Relaxed structures: MgZn2Se3

In MgZn2Se3, every Mg atom was replaced by Be or Ca. Each began in the structure of MgZn2Se3, and the atoms and the lattice relaxed within its symmetry.

MgZn2Se3 (P3m1), relaxed in r2SCAN (our DFT code):
{"group": "P3m1", "cell": {"a": 4.067, "c": 10.003}, "sites": [["Mg", "1a", 0, 0, 0.0003], ["Se", "1a", 0, 0, 0.2583], ["Se", "1b", "1/3", "2/3", 0.5835], ["Se", "1c", "2/3", "1/3", 0.9074], ["Zn", "1b", "1/3", "2/3", 0.3385], ["Zn", "1c", "2/3", "1/3", 0.662]]}

MgZn2Se3 (P3m1), relaxed in optB86b-vdW (VASP):
{"group": "P3m1", "cell": {"a": 4.082, "c": 10.036}, "sites": [["Mg", "1a", 0, 0, 0.0004], ["Se", "1a", 0, 0, 0.2577], ["Se", "1b", "1/3", "2/3", 0.5835], ["Se", "1c", "2/3", "1/3", 0.908], ["Zn", "1b", "1/3", "2/3", 0.3381], ["Zn", "1c", "2/3", "1/3", 0.6622]]}

MgZn2Se3 (P3m1), relaxed in BEEF-vdW (VASP):
{"group": "P3m1", "cell": {"a": 4.138, "c": 10.154}, "sites": [["Mg", "1a", 0, 0, 0.9997], ["Se", "1a", 0, 0, 0.2564], ["Se", "1b", "1/3", "2/3", 0.5835], ["Se", "1c", "2/3", "1/3", 0.9097], ["Zn", "1b", "1/3", "2/3", 0.3374], ["Zn", "1c", "2/3", "1/3", 0.6632]]}

BeZn2Se3 (P3m1), relaxed in r2SCAN (our DFT code):
{"group": "P3m1", "cell": {"a": 3.891, "c": 9.564}, "sites": [["Be", "1a", 0, 0, 0.0013], ["Se", "1a", 0, 0, 0.2336], ["Se", "1b", "1/3", "2/3", 0.5814], ["Se", "1c", "2/3", "1/3", 0.9313], ["Zn", "1b", "1/3", "2/3", 0.3269], ["Zn", "1c", "2/3", "1/3", 0.6756]]}

BeZn2Se3 (P3m1), relaxed in optB86b-vdW (VASP):
{"group": "P3m1", "cell": {"a": 3.902, "c": 9.604}, "sites": [["Be", "1a", 0, 0, 0.0007], ["Se", "1a", 0, 0, 0.2326], ["Se", "1b", "1/3", "2/3", 0.5813], ["Se", "1c", "2/3", "1/3", 0.9323], ["Zn", "1b", "1/3", "2/3", 0.3268], ["Zn", "1c", "2/3", "1/3", 0.6763]]}

BeZn2Se3 (P3m1), relaxed in BEEF-vdW (VASP):
{"group": "P3m1", "cell": {"a": 3.948, "c": 9.716}, "sites": [["Be", "1a", 0, 0, 0.0015], ["Se", "1a", 0, 0, 0.2316], ["Se", "1b", "1/3", "2/3", 0.5812], ["Se", "1c", "2/3", "1/3", 0.9329], ["Zn", "1b", "1/3", "2/3", 0.3261], ["Zn", "1c", "2/3", "1/3", 0.6766]]}

CaZn2Se3 (P3m1), relaxed in PBEsol (our DFT code):
{"group": "P3m1", "cell": {"a": 4.111, "c": 10.56}, "sites": [["Ca", "1a", 0, 0, 0.0063], ["Se", "1a", 0, 0, 0.2768], ["Se", "1b", "1/3", "2/3", 0.5818], ["Se", "1c", "2/3", "1/3", 0.8821], ["Zn", "1b", "1/3", "2/3", 0.3514], ["Zn", "1c", "2/3", "1/3", 0.6516]]}

CaZn2Se3 (P3m1), relaxed in optB86b-vdW (VASP):
{"group": "P3m1", "cell": {"a": 4.154, "c": 10.625}, "sites": [["Ca", "1a", 0, 0, 0.006], ["Se", "1a", 0, 0, 0.2754], ["Se", "1b", "1/3", "2/3", 0.582], ["Se", "1c", "2/3", "1/3", 0.8839], ["Zn", "1b", "1/3", "2/3", 0.3506], ["Zn", "1c", "2/3", "1/3", 0.6522]]}
